ScTiCoIn (P4mm)

ScTiCoIn was modelled from HfTiCoIn (P4mm) by replacing Hf by Sc.

VASP relaxed the cell in PBEsol, with PBE PAW potentials (Sc_sv, Ti_sv, Co, In_d), a 450 eV cutoff, Gaussian smearing of 0.1 eV. A copy was also relaxed with the machine-learned potential PET-OMat-S and LDA (Quantum ESPRESSO).

Computing times, on virtual CPUs of a shared Intel Xeon server
Method | k-points | One run
PBEsol (VASP) | 13×13×5 | not given
LDA (Quantum ESPRESSO) | 13×13×5 | 1.7 min on 6 CPUs
PET-OMat-S | n/a | under 1 s on 1 CPU
PBEsol+DMFT (w2dynamics) | 18×18×8 | not given
One run is the wall time to compute the 4-atom cell from scratch, at fixed geometry with those k-points, plus any analysis of its bands, orbitals and charges, which differs between methods. DMFT's k-points and times are for primitive cells, which can have fewer atoms, and one run covers its bands and all the iterations of its loop.

The properties listed below are for a state with no moment on Co. The Fermi velocity is from interpolated bands, which at times puts it 10 to 20% too low. The density of states is a broadened average over interpolated bands, and can be 20% or more from the value at the Fermi level itself.

Property | PBEsol | PET-OMat-S | LDA
Formation energy (eV/atom) | −0.354 | −0.326 | −0.387
Volume per atom (Å³) | 16.91 | 17.60 | 16.31
Bulk modulus (GPa) | n/a | 95 | n/a
Density of states at E_F (states/eV per atom) | 1.08 | n/a | 1.07
Mean Fermi velocity (10⁵ m/s) | 2.2 | n/a | 2.2

It has no band gap in PBEsol, and the states at the Fermi level are mainly Co d, Ti d and Sc d. r2SCAN in the program VASP has no result, as it relaxes the parent to another structure. Dynamical mean-field theory (PBEsol+DMFT in w2dynamics; U = 7.3 eV and J = 0.88 eV on Co d; U = 3.7 eV and J = 0.57 eV on Ti d) describes the paramagnet at 600 K. Such results depend on U and J. The paramagnet is a Fermi liquid. It has a mass enhancement of 1.3 and no large unscreened d moment.

At 0 K, PET-OMat-S finds a vibration that is very soft or unstable.

data_ScTiCoIn
_symmetry_space_group_name_H-M 'P4mm'
_symmetry_Int_Tables_number 99
_cell_length_a 3.071
_cell_length_b 3.071
_cell_length_c 7.172
_cell_angle_alpha 90
_cell_angle_beta 90
_cell_angle_gamma 90
loop_
_atom_site_label
_atom_site_fract_x
_atom_site_fract_y
_atom_site_fract_z
Ti1 0 0 0.4021
Co1 0.5 0.5 0.2413
In1 0.5 0.5 0.6842
Sc1 0 0 0.9946